Relaxed structures: In4Ga3BN8

In In4Ga3BN8, every In atom was replaced by Sc, Y or Sb. Each began in the structure of In4Ga3BN8, and the atoms and the lattice relaxed within its symmetry.

Y4Ga3BN8 (Pm), held on the lattice of In4Ga3BN8, relaxed in PBE (VASP):
{"group": "Pm", "cell": {"a": 5.797, "b": 3.337, "c": 10.774, "beta": 91.1}, "sites": [["B", "1b", 0.836, 0.5, 0.2253], ["Ga", "1a", 0.6517, 0, 0.0358], ["Ga", "1b", 0.1556, 0.5, 0.0111], ["Ga", "1b", 0.2065, 0.5, 0.4934], ["N", "1a", 0.3114, 0, 0.0602], ["N", "1a", 0.3854, 0, 0.5112], ["N", "1a", 0.6266, 0, 0.849], ["N", "1a", 0.6848, 0, 0.2547], ["N", "1b", 0.0528, 0.5, 0.3132], ["N", "1b", 0.1504, 0.5, 0.8355], ["N", "1b", 0.8364, 0.5, 0.0829], ["N", "1b", 0.917, 0.5, 0.5746], ["Y", "1a", 0.2986, 0, 0.2615], ["Y", "1a", 0.3047, 0, 0.7452], ["Y", "1a", 0.7786, 0, 0.4553], ["Y", "1b", 0.8035, 0.5, 0.7709]]}
